Relaxed structures: SrRh2Bi2

Films of SrRh2Bi2 were cut with (010) or (100) faces. Each has the bulk's composition, and bare surfaces. Indices refer to the conventional cell of the ordered crystal (P21/m). The in-plane lattice was held at the bulk's, and all atoms relaxed.

The (100) surface of SrRh2Bi2 (P21/m), 9.6 Å film, relaxed in r2SCAN (VASP):
20
Lattice="4.7883 0 0 0 10.4315 0 0 0 20.6578" pbc="T T F"
Bi 1.197 0.901 6.491
Bi 3.591 4.904 6.456
Rh 1.197 3.635 6.772
Sr 1.197 7.629 6.965
Rh 3.591 10.284 7.211
Sr 3.591 2.285 8.947
Rh 3.591 6.121 9.034
Rh 1.197 10.104 8.961
Bi 1.197 4.882 9.109
Bi 3.591 8.801 9.351
Bi 1.197 1.036 11.307
Bi 3.591 4.956 11.549
Rh 1.197 3.717 11.624
Sr 1.197 7.553 11.71
Rh 3.591 10.166 11.697
Rh 1.197 9.985 13.447
Sr 3.591 2.208 13.693
Rh 3.591 6.203 13.886
Bi 1.197 4.934 14.202
Bi 3.591 8.937 14.167

The (100) surface of SrRh2Bi2 (P21/m), 9.6 Å film, relaxed in PBEsol (VASP):
20
Lattice="4.7296 0 0 0 10.3852 0 0 0 20.6578" pbc="T T F"
Bi 1.182 0.896 6.5
Bi 3.547 4.866 6.502
Rh 1.182 3.591 6.809
Sr 1.182 7.599 7.013
Rh 3.547 10.219 7.233
Sr 3.547 2.253 8.951
Rh 3.547 6.11 9.035
Rh 1.182 10.057 8.955
Bi 1.182 4.851 9.128
Bi 3.547 8.759 9.379
Bi 1.182 1.035 11.279
Bi 3.547 4.943 11.529
Rh 1.182 3.684 11.622
Sr 1.182 7.541 11.707
Rh 3.547 10.122 11.703
Rh 1.182 9.96 13.425
Sr 3.547 2.195 13.644
Rh 3.547 6.203 13.848
Bi 1.182 4.928 14.156
Bi 3.547 8.898 14.158
